In3Ga5C6 (Pm)

In3Ga5C6 was modelled from Al4C3 (R-3m) by replacing 62.5% of the Al by Ga in an ordered pattern, then replacing Al by In.

r2SCAN: meta-GGA DFT (VASP), gave the structure
PBEsol: plane-wave DFT (VASP), relaxed for itself
PET-MAD-S 1.6: machine-learned potential, relaxed for itself

Computing times, on virtual CPUs of a shared Intel Xeon server
Method | k-points | One run
r2SCAN (VASP) | 10×6×4 | not given
r2SCAN (GPAW) | 10×6×4 | 5.1 min on 8 CPUs
PBEsol (VASP) | 10×6×4 | not given
mTASK (VASP) | 10×6×4 | not given
HSE06 (VASP) | 10×6×4 | not given
PET-MAD-S 1.6 | n/a | under 1 s on 1 CPU
One run is the wall time to compute the 14-atom cell from scratch, at fixed geometry with those k-points, plus any analysis of its bands, orbitals and charges, which differs between methods. HSE06 (VASP) takes its exact exchange from every second k-point along each axis.

A machine-learned potential finds that this structure, once disturbed, distorts and gains at least 5 meV per atom. The formation energy's elemental references include diamond-cubic C. The density of states is a broadened average over interpolated bands, and can be 20% or more from the value at the Fermi level itself.

data_In3Ga5C6
_symmetry_space_group_name_H-M 'Pm'
_symmetry_Int_Tables_number 6
_cell_length_a 6.307
_cell_length_b 3.465
_cell_length_c 9.615
_cell_angle_alpha 90
_cell_angle_beta 104.69
_cell_angle_gamma 90
loop_
_atom_site_label
_atom_site_fract_x
_atom_site_fract_y
_atom_site_fract_z
C1 0.9943 0 0.0023
C2 0.4362 0.5 0.0074
C3 0.7745 0 0.3452
C4 0.2706 0.5 0.3396
C5 0.229 0 0.6763
C6 0.7375 0.5 0.6767
In1 0.8808 0 0.6082
In2 0.3923 0.5 0.6323
Ga1 0.1143 0 0.3657
Ga2 0.6076 0.5 0.3595
In3 0.6921 0 0.1011
Ga3 0.2063 0.5 0.1208
Ga4 0.2979 0 0.8861
Ga5 0.8666 0.5 0.879

Property | r2SCAN | PBEsol | PET-MAD-S 1.6
Formation energy (eV/atom) | 0.671 | 0.765 | 0.670
Volume per atom (Å³) | 14.52 | 14.30 | 14.51
Bulk modulus (GPa) | n/a | n/a | 109
Density of states within 0.4 eV of E_F (states/eV per atom) | 0.06 | 0.09 | n/a

It has no band gap in r2SCAN.

At 0 K, PET-MAD-S 1.6 finds no imaginary vibration in a supercell of 28 atoms. In r2SCAN it is unstable against its elements.